Relaxed structures: ZrTaCl6

In ZrTaCl6, every Ta atom was replaced by V or Nb. Each began in the structure of ZrTaCl6, and the atoms and the lattice relaxed within its symmetry.

ZrTaCl6 (Fm-3m), unstable to distortion according to a learned potential, relaxed in PBE (SIESTA):
{"group": "Fm-3m", "cell": {"a": 9.805}, "sites": [["Cl", "24e", 0, 0, 0.2544], ["Ta", "4b", 0, 0, 0.5], ["Zr", "4a", 0, 0, 0]]}

ZrVCl6 (Fm-3m), spin-polarized, not the ground state, unstable to distortion according to a learned potential, relaxed in PBE (SIESTA):
{"group": "Fm-3m", "cell": {"a": 9.814}, "sites": [["Cl", "24e", 0, 0, 0.2507], ["V", "4b", 0, 0, 0.5], ["Zr", "4a", 0, 0, 0]]}

ZrNbCl6 (Fm-3m), unstable to distortion according to a learned potential, relaxed in PBE (SIESTA):
{"group": "Fm-3m", "cell": {"a": 9.843}, "sites": [["Cl", "24e", 0, 0, 0.2523], ["Nb", "4b", 0, 0, 0.5], ["Zr", "4a", 0, 0, 0]]}

ZrVCl6 (Fm-3m), held on the lattice of ZrTaCl6, spin-polarized, relaxed in PBEsol (VASP):
{"group": "Fm-3m", "cell": {"a": 9.743}, "sites": [["Cl", "24e", 0, 0, 0.2519], ["V", "4b", 0, 0, 0.5], ["Zr", "4a", 0, 0, 0]]}

ZrVCl6 (Fm-3m), held on the lattice of ZrTaCl6, spin-polarized, relaxed in PBE (SIESTA):
{"group": "Fm-3m", "cell": {"a": 9.805}, "sites": [["Cl", "24e", 0, 0, 0.2508], ["V", "4b", 0, 0, 0.5], ["Zr", "4a", 0, 0, 0]]}
